Relaxed structures: Hf2Ge

Films of Hf2Ge with (101) faces were cut to different thicknesses. Each has the bulk's composition, and bare surfaces. The in-plane lattice was held at the bulk's, and all atoms relaxed.

The (101) surface of Hf2Ge (I4/mcm), 4.1 Å film, relaxed in r2SCAN (VASP):
6
Lattice="5.3534 0.0018 0 -1.3064 5.1915 0 0 0 15.8229" pbc="T T F"
Ge 4.688 0.528 6.645
Hf 3.21 2.927 6.666
Hf 0.736 4.99 7.508
Hf 0.695 2.242 8.315
Ge 3.404 1.514 9.177
Hf 3.575 4.307 9.157

The (101) surface of Hf2Ge (I4/mcm), 4.1 Å film, relaxed in PBEsol (VASP):
6
Lattice="5.3185 0 0 -1.2996 5.1573 0 0 0 15.8229" pbc="T T F"
Ge 4.668 0.519 6.649
Hf 3.204 2.899 6.682
Hf 0.725 4.95 7.497
Hf 0.695 2.233 8.326
Hf 3.534 4.284 9.141
Ge 3.37 1.507 9.174

The (101) surface of Hf2Ge (I4/mcm), 6.1 Å film, relaxed in r2SCAN (VASP):
9
Lattice="5.3534 0.0018 0 -1.3064 5.1915 0 0 0 17.8717" pbc="T T F"
Ge 4.707 0.49 6.693
Hf 3.265 2.953 6.664
Hf 0.696 4.95 7.359
Hf 0.703 2.306 8.541
Ge 3.382 1.518 8.936
Hf 3.494 4.305 9.331
Hf 0.707 4.942 10.513
Hf 4.802 1.755 11.208
Ge 2.061 2.552 11.178

The (101) surface of Hf2Ge (I4/mcm), 6.1 Å film, relaxed in PBEsol (VASP):
9
Lattice="5.3185 0 0 -1.2996 5.1573 0 0 0 17.8717" pbc="T T F"
Ge 4.67 0.504 6.714
Hf 3.222 2.946 6.68
Hf 0.682 4.912 7.371
Hf 0.703 2.283 8.548
Ge 3.361 1.509 8.936
Hf 3.462 4.278 9.323
Hf 0.697 4.9 10.501
Hf 4.789 1.725 11.192
Ge 2.067 2.533 11.158

The (101) surface of Hf2Ge (I4/mcm), 8.2 Å film, relaxed in r2SCAN (VASP):
12
Lattice="5.3534 0.0018 0 -1.3064 5.1915 0 0 0 19.9205" pbc="T T F"
Ge 4.723 0.45 6.636
Hf 3.253 2.894 6.652
Hf 0.684 4.946 7.365
Hf 0.727 2.281 8.469
Ge 3.419 1.498 8.977
Hf 3.526 4.289 9.276
Hf 0.644 4.983 10.645
Ge 2.057 2.582 10.944
Hf 4.748 1.799 11.452
Hf 3.486 4.325 12.555
Hf 2.222 1.186 13.269
Ge 0.752 3.63 13.284

The (101) surface of Hf2Ge (I4/mcm), 8.2 Å film, relaxed in PBEsol (VASP):
12
Lattice="5.3185 0 0 -1.2996 5.1573 0 0 0 19.9205" pbc="T T F"
Ge 4.677 0.467 6.675
Hf 3.207 2.886 6.671
Hf 0.663 4.91 7.381
Hf 0.731 2.265 8.483
Ge 3.403 1.481 8.975
Hf 3.502 4.253 9.281
Hf 0.637 4.955 10.639
Ge 2.035 2.57 10.946
Hf 4.707 1.786 11.437
Hf 3.476 4.299 12.54
Hf 2.232 1.165 13.249
Ge 0.761 3.584 13.246

The (101) surface of Hf2Ge (I4/mcm), 10.2 Å film, relaxed in r2SCAN (VASP):
15
Lattice="5.3534 0.0018 0 -1.3064 5.1915 0 0 0 21.9692" pbc="T T F"
Hf 3.244 2.935 6.649
Ge 4.713 0.493 6.659
Hf 0.688 4.952 7.364
Hf 0.729 2.31 8.493
Ge 3.428 1.495 8.939
Hf 3.523 4.291 9.275
Hf 0.678 4.963 10.591
Ge 2.082 2.547 10.985
Hf 4.767 1.776 11.378
Hf 3.421 4.371 12.695
Ge 0.733 3.596 13.03
Hf 2.183 1.177 13.476
Hf 4.755 1.783 14.605
Hf 2.174 3.768 15.321
Ge -0.552 4.596 15.31

The (101) surface of Hf2Ge (I4/mcm), 10.2 Å film, relaxed in PBEsol (VASP):
15
Lattice="5.3185 0 0 -1.2996 5.1573 0 0 0 21.9692" pbc="T T F"
Ge 4.681 0.501 6.698
Hf 3.205 2.921 6.675
Hf 0.676 4.913 7.383
Hf 0.735 2.286 8.513
Ge 3.415 1.478 8.949
Hf 3.503 4.257 9.283
Hf 0.674 4.93 10.592
Ge 2.068 2.53 10.985
Hf 4.736 1.765 11.377
Hf 3.392 4.344 12.686
Ge 0.719 3.579 13.02
Hf 2.157 1.178 13.457
Hf 4.718 1.763 14.586
Hf 2.169 3.728 15.295
Ge -0.538 4.568 15.272
